Crystal record: La2CdPb (Amm2)

This crystal was built from La2CdSi (Amm2; itself made from GdGa by substitution) by replacing Si by Pb.

Method
PBE: plane-wave DFT (Quantum ESPRESSO), gave the structure
PET-OMAD-S: machine-learned potential, relaxed for itself
r2SCAN: meta-GGA DFT (VASP), at the PBE geometry

Computing times, on virtual CPUs of a shared server
Method | k-points | One run
PBE (Quantum ESPRESSO) | 8×9×9 | 4.6 min on 8 CPUs
r2SCAN (VASP) | 8×9×9 | not given
PET-OMAD-S | n/a | 1 s on 1 CPU
One run is the wall time to compute the 4-atom cell from scratch, at fixed geometry with those k-points, plus any analysis of its bands, orbitals and charges, which differs between methods.

The density of states is a broadened average over interpolated bands, and can be 20% or more from the value at the Fermi level itself. The Fermi velocity is from interpolated bands, which at times puts it 10 to 20% too low. A review of the runs doubts the density of states, as the average over energy may be far from the value at the Fermi level itself, and can even change the other way.

Structure
The crystal is orthorhombic, Amm2 (No. 38), with a = 4.674 Å, b = 4.692 Å, c = 12.114 Å. Its sites are Pb 2a (0, 0, 0.0828); Cd 2b (1/2, 0, 0.9176); La 2a (0, 0, 0.3611), 2b (1/2, 0, 0.6384).

Properties
Formation energy (eV/atom): PBE gives −0.444, PET-OMAD-S gives −0.443
Volume per atom (Å³): PBE gives 33.21, PET-OMAD-S gives 31.71
Bulk modulus (GPa): PET-OMAD-S gives 45
Density of states at E_F (states/eV per atom): PBE gives 1.38, r2SCAN gives 1.19
Mean Fermi velocity (10⁵ m/s): PBE gives 1.8, r2SCAN gives 1.9

It has no band gap in PBE, and the states at the Fermi level are mainly La d.

Stability
At 0 K, PET-OMAD-S finds no imaginary vibration in a supercell of 32 atoms.